Crystal record: ZrSc7As4 (I-42m)

ZrSc7As4 was derived from Sc2Sb (P4/nmm) by replacing 12.5% of the Sc by Zr in an ordered pattern, then replacing Sb by As.

Our DFT code relaxed the cell in r2SCAN, with our DFT code's soft PAW datasets, plane waves to 500 eV, Gaussian smearing of 0.1 eV. A copy was also relaxed with the hybrid HSE06 (our DFT code), PBEsol (our DFT code) and the machine-learned potential PET-OMat-S.

Computing times, on virtual CPUs of a shared AMD EPYC server
Method | k-points | One run
r2SCAN (our DFT code) | 6×6×6 | 79 s on 1 CPU
PBEsol (our DFT code) | 6×6×6 | 60 s on 1 CPU
r2SCAN+SOC (our DFT code) | 6×6×6 | 2.2 min on 2 CPUs
HSE06 (our DFT code) | 6×6×6 | 2 min on 8 CPUs
PET-OMat-S | n/a | under 1 s on 1 CPU
One run is the wall time to compute the 12-atom cell from scratch, at fixed geometry with those k-points, plus any analysis of its bands, orbitals and charges, which differs between methods.

HSE06 tends to make a metal's bands too wide and its moments too large, so a GGA is often nearer to measurement. The density of states is a broadened average over interpolated bands, and can be 20% or more from the value at the Fermi level itself.

data_ZrSc7As4
_symmetry_space_group_name_H-M 'I-42m'
_symmetry_Int_Tables_number 121
_cell_length_a 5.655
_cell_length_b 5.655
_cell_length_c 14.938
_cell_angle_alpha 90
_cell_angle_beta 90
_cell_angle_gamma 90
loop_
_atom_site_label
_atom_site_fract_x
_atom_site_fract_y
_atom_site_fract_z
Zr1 0 0 0
Sc1 0 0 0.5
Sc2 0 0.5 0
Sc3 0.2513 0.2513 0.323
As1 0.251 0.251 0.1386

Property | Method and value
Formation energy (eV/atom) | r2SCAN gives −1.110, HSE06 gives −1.094, PBEsol gives −1.027, PET-OMat-S gives −0.950
Volume per atom (Å³) | r2SCAN gives 19.91, HSE06 gives 19.86, PBEsol gives 19.30, PET-OMat-S gives 20.20
Bulk modulus (GPa) | PBEsol gives 95, PET-OMat-S gives 86
Density of states within 0.4 eV of E_F (states/eV per atom) | r2SCAN gives 0.71, HSE06 gives 0.53, PBEsol gives 0.78
Shear modulus (GPa) | PBEsol gives 60, PET-OMat-S gives 51
Debye temperature from elasticity (K) | PBEsol gives 424, PET-OMat-S gives 394

It has no band gap in r2SCAN, and the states at the Fermi level are mainly Sc d. It has none in HSE06 either. PBEsol in the program GPAW has no result, as it didn't converge within the allowed steps.

At 0 K, r2SCAN finds no imaginary vibration at the zone centre.